Relaxed structures: ZrTiSe3Te

One point defect at a time was put into ZrTiSe3Te: Zr-on-Ti antisite; Se vacancy (site 2 of 3). The perfect cell has 24 atoms. Its lattice was held, and the atoms relaxed.

A neutral Zr-on-Ti antisite in ZrTiSe3Te (Pm), 24-atom cell, relaxed in PBE+D3(BJ):
24
Lattice="-6.3307 0 -6.1534 6.3664 0 -6.1425 0.0178 -7.2471 -6.1479" pbc="T T T"
Se 1.017 -5.443 -13.841
Zr -3.081 -5.435 -12.397
Zr 3.229 -5.423 -12.374
Ti -0.005 -3.647 -12.331
Se -0.958 -5.441 -10.773
Se 5.343 -5.364 -10.727
Se -1.005 -1.883 -10.733
Te -4.278 -3.636 -10.485
Te 2.071 -3.611 -10.479
Se -2.006 -3.629 -7.816
Se 4.343 -3.618 -7.81
Se -2.001 0 -7.823
Se 4.257 0 -7.84
Se 1.049 -5.356 -7.736
Se -5.3 -1.891 -7.742
Se 0.999 -1.804 -7.693
Ti -0.023 -3.6 -6.183
Zr -3.099 -1.813 -6.249
Zr 3.212 -1.824 -6.226
Ti -0.017 0 -6.184
Se -0.976 -1.806 -4.625
Te -4.214 0 -4.299
Te 2.048 0 -4.325
Zr -0.034 0 -0.042

A neutral Se vacancy (site 2 of 3) in ZrTiSe3Te (Pm), 24-atom cell, relaxed in PBE+D3(BJ):
23
Lattice="-6.3307 0 -6.1534 6.3664 0 -6.1425 0.0178 -7.2471 -6.1479" pbc="T T T"
Se -1.965 -7.2 -13.9
Se 0.896 -5.435 -13.722
Zr -3.381 -5.435 -12.523
Ti 0.167 -3.348 -12.472
Zr 3.224 -5.435 -12.39
Ti 6.267 -7.192 -12.264
Se 5.308 -5.435 -10.706
Se -0.914 -1.805 -10.735
Te -4.213 -7.185 -10.471
Te -4.213 -3.686 -10.471
Te 1.997 -3.618 -10.516
Se 0.876 -5.435 -7.782
Se -2.006 -3.617 -7.802
Se 4.342 -0.006 -7.797
Se 4.365 -3.67 -7.746
Se 1.086 -1.921 -7.742
Se -5.263 -1.702 -7.747
Ti 0.149 -0.276 -6.324
Zr 3.317 -1.869 -6.176
Zr -3.032 -1.755 -6.182
Ti -0.099 -3.679 -6.122
Se -0.932 -1.819 -4.588
Te 1.979 -0.005 -4.368
